Relaxed structures: MgCdTe2

Biaxial strain was applied to MgCdTe2 in the (0001) plane. Positive strain is tensile. Indices refer to the conventional cell of the ordered crystal (R3m). On the cubic axes of the simpler crystal in which Mg and Cd aren't told apart, (0001) is of the type {111}. The atoms and the rest of the lattice relaxed, so that the only stress is the imposed one.

MgCdTe2 (R3m), relaxed in LDA (Quantum ESPRESSO):
{"group": "R3m", "cell": {"a": 4.529, "c": 22.09}, "sites": [["Cd", "3a", 0, 0, 0.9996], ["Mg", "3a", 0, 0, 0.5008], ["Te", "3a", 0, 0, 0.3759], ["Te", "3a", 0, 0, 0.8736]]}

MgCdTe2 (R3m), -0.75% biaxial strain in the (0001) plane, relaxed in PBEsol (VASP):
{"group": "R3m", "cell": {"a": 4.544, "c": 22.489}, "sites": [["Cd", "3a", 0, 0, 0.9991], ["Mg", "3a", 0, 0, 0.5003], ["Te", "3a", 0, 0, 0.3763], ["Te", "3a", 0, 0, 0.8742]]}

MgCdTe2 (R3m), +0.75% biaxial strain in the (0001) plane, relaxed in PBEsol (VASP):
{"group": "R3m", "cell": {"a": 4.613, "c": 22.198}, "sites": [["Cd", "3a", 0, 0, 0.0001], ["Mg", "3a", 0, 0, 0.5012], ["Te", "3a", 0, 0, 0.3755], ["Te", "3a", 0, 0, 0.8732]]}

MgCdTe2 (R3m), +1.5% biaxial strain in the (0001) plane, relaxed in PBEsol (VASP):
{"group": "R3m", "cell": {"a": 4.647, "c": 22.057}, "sites": [["Cd", "3a", 0, 0, 0.9995], ["Mg", "3a", 0, 0, 0.4983], ["Te", "3a", 0, 0, 0.1273], ["Te", "3a", 0, 0, 0.6249]]}

MgCdTe2 (R3m), +1.5% biaxial strain in the (0001) plane, relaxed in LDA (Quantum ESPRESSO):
{"group": "R3m", "cell": {"a": 4.597, "c": 21.797}, "sites": [["Cd", "3a", 0, 0, 0.0006], ["Mg", "3a", 0, 0, 0.5018], ["Te", "3a", 0, 0, 0.3751], ["Te", "3a", 0, 0, 0.8726]]}

MgCdTe2 (R3m), +1.5% biaxial strain in the (0001) plane, other dimensions held, relaxed in PBEsol (VASP):
{"group": "R3m", "cell": {"a": 4.647, "c": 22.342}, "sites": [["Cd", "3a", 0, 0, 0.9999], ["Mg", "3a", 0, 0, 0.4988], ["Te", "3a", 0, 0, 0.1267], ["Te", "3a", 0, 0, 0.6246]]}
